Relaxed structures: Cs2KI3

Films of Cs2KI3 with (11-20) faces were cut to different thicknesses. Each has the bulk's composition, and bare surfaces. Indices refer to the conventional cell of the ordered crystal (P-3m1). On the cubic axes of the simpler crystal in which K and Cs aren't told apart, (11-20) is of the type {110}. The in-plane lattice was held at the bulk's, and all atoms relaxed.

The (11-20) surface of Cs2KI3 (P-3m1), 5.2 Å film, relaxed in HSE06:
12
Lattice="13.2176 0 0 0 9.2733 0 0 0 15.6185" pbc="T T F"
Cs 8.889 1.479 6.535
I 2.059 1.792 6.496
I 11.159 7.482 6.496
Cs 4.329 7.794 6.535
I 6.609 4.637 6.565
K 0 4.637 7.102
K 0 0 8.517
I 6.609 0 9.054
I 11.159 2.845 9.122
Cs 4.329 3.157 9.083
Cs 8.889 6.116 9.083
I 2.059 6.428 9.122

The (11-20) surface of Cs2KI3 (P-3m1), 5.2 Å film, relaxed in PBEsol:
12
Lattice="12.9325 0 0 0 9.0708 0 0 0 15.6185" pbc="T T F"
Cs 8.696 1.447 6.537
I 2.031 1.741 6.514
I 10.902 7.33 6.514
Cs 4.237 7.624 6.537
I 6.466 4.535 6.589
K 0 4.535 7.08
K 0 0 8.539
I 6.466 0 9.029
I 10.902 2.795 9.104
Cs 4.237 3.088 9.081
Cs 8.696 5.982 9.081
I 2.031 6.276 9.104

The (11-20) surface of Cs2KI3 (P-3m1), 5.2 Å film, relaxed in r2SCAN:
12
Lattice="13.197 0 0 0 9.2111 0 0 0 15.6185" pbc="T T F"
Cs 8.879 1.464 6.491
I 2.056 1.78 6.505
I 11.141 7.431 6.505
Cs 4.318 7.747 6.491
I 6.599 4.606 6.575
K 0 4.606 7.074
K 0 0 8.545
I 6.599 0 9.043
I 11.141 2.826 9.114
Cs 4.318 3.141 9.127
Cs 8.879 6.07 9.127
I 2.056 6.385 9.114

The (11-20) surface of Cs2KI3 (P-3m1), 7.9 Å film, relaxed in HSE06:
18
Lattice="13.2176 0 0 0 9.2733 0 0 0 18.237" pbc="T T F"
I 6.609 4.637 6.342
Cs 8.948 1.454 6.427
Cs 4.27 7.819 6.427
I 1.911 1.685 6.57
I 11.307 7.588 6.57
K 0 4.637 6.864
K 0 0 9.119
I 6.609 0 9.119
I 11.12 2.978 9.119
Cs 4.384 3.163 9.119
Cs 8.834 6.11 9.119
I 2.097 6.296 9.119
K 0 4.637 11.373
I 1.911 1.685 11.667
I 11.307 7.588 11.667
Cs 8.948 1.454 11.81
Cs 4.27 7.819 11.81
I 6.609 4.637 11.895

The (11-20) surface of Cs2KI3 (P-3m1), 7.9 Å film, relaxed in PBEsol:
18
Lattice="12.9325 0 0 0 9.0708 0 0 0 18.237" pbc="T T F"
I 6.466 4.535 6.397
Cs 8.746 1.425 6.475
Cs 4.187 7.646 6.475
I 1.877 1.63 6.618
I 11.055 7.441 6.618
K 0 4.535 6.884
K 0 0 9.119
I 6.466 0 9.119
I 10.877 2.91 9.119
Cs 4.286 3.093 9.119
Cs 8.647 5.978 9.119
I 2.055 6.161 9.119
K 0 4.535 11.353
I 1.877 1.63 11.619
I 11.055 7.441 11.619
Cs 8.746 1.425 11.762
I 6.466 4.535 11.84
Cs 4.187 7.646 11.762

The (11-20) surface of Cs2KI3 (P-3m1), 7.9 Å film, relaxed in r2SCAN:
18
Lattice="13.197 0 0 0 9.2111 0 0 0 18.237" pbc="T T F"
I 6.599 4.606 6.342
Cs 8.936 1.439 6.411
Cs 4.261 7.772 6.411
I 1.898 1.669 6.586
I 11.299 7.542 6.586
K 0 4.606 6.867
K 0 0 9.119
I 6.599 0 9.119
I 11.11 2.949 9.119
Cs 4.375 3.146 9.119
Cs 8.822 6.065 9.119
I 2.087 6.262 9.119
K 0 4.606 11.37
I 1.898 1.669 11.651
I 11.299 7.542 11.651
Cs 8.936 1.439 11.826
Cs 4.261 7.772 11.826
I 6.599 4.606 11.895

The (11-20) surface of Cs2KI3 (P-3m1), 10.5 Å film, relaxed in HSE06:
24
Lattice="13.2176 0 0 0 9.2733 0 0 0 20.8555" pbc="T T F"
I 6.609 4.637 6.26
Cs 9.016 1.494 6.411
Cs 4.201 7.779 6.411
I 1.894 1.683 6.531
I 11.324 7.59 6.531
K 0 4.637 6.969
I 6.609 0 8.926
K 0 0 8.982
Cs 4.39 3.171 8.953
Cs 8.827 6.102 8.953
I 11.155 2.987 9.165
I 2.062 6.287 9.165
I 2.062 1.65 11.691
I 11.155 7.623 11.691
Cs 8.827 1.465 11.902
K 0 4.637 11.874
I 6.609 4.637 11.93
Cs 4.39 7.808 11.902
K 0 0 13.887
I 11.324 2.953 14.325
I 1.894 6.32 14.325
Cs 4.201 3.143 14.445
Cs 9.016 6.13 14.445
I 6.609 0 14.596

The (11-20) surface of Cs2KI3 (P-3m1), 10.5 Å film, relaxed in PBEsol:
24
Lattice="12.9325 0 0 0 9.0708 0 0 0 20.8555" pbc="T T F"
I 6.466 4.535 6.338
Cs 8.821 1.469 6.492
Cs 4.111 7.602 6.492
I 1.86 1.627 6.614
I 11.073 7.444 6.614
K 0 4.535 7.003
K 0 0 9.045
I 6.466 0 8.964
Cs 4.298 3.105 8.994
Cs 8.635 5.966 8.994
I 10.917 2.927 9.202
I 2.016 6.144 9.202
I 2.016 1.609 11.654
I 10.917 7.462 11.654
K 0 4.535 11.81
Cs 8.635 1.431 11.861
I 6.466 4.535 11.891
Cs 4.298 7.64 11.861
K 0 0 13.853
I 11.073 2.909 14.242
I 1.86 6.162 14.242
Cs 4.111 3.067 14.364
Cs 8.821 6.004 14.364
I 6.466 0 14.517

The (11-20) surface of Cs2KI3 (P-3m1), 10.5 Å film, relaxed in r2SCAN:
24
Lattice="13.197 0 0 0 9.2111 0 0 0 20.8555" pbc="T T F"
I 6.599 4.606 6.267
Cs 9.017 1.488 6.401
Cs 4.18 7.723 6.401
I 1.88 1.665 6.561
I 11.317 7.546 6.561
K 0 4.606 6.965
I 6.599 0 8.932
K 0 0 9.029
Cs 4.385 3.158 8.98
Cs 8.812 6.053 8.98
I 11.154 2.969 9.185
I 2.043 6.242 9.185
I 2.043 1.636 11.67
I 11.154 7.575 11.67
K 0 4.606 11.827
Cs 8.812 1.448 11.876
I 6.599 4.606 11.924
Cs 4.385 7.763 11.876
K 0 0 13.891
I 11.317 2.941 14.295
I 1.88 6.27 14.295
Cs 4.18 3.118 14.454
Cs 9.017 6.094 14.454
I 6.599 0 14.589
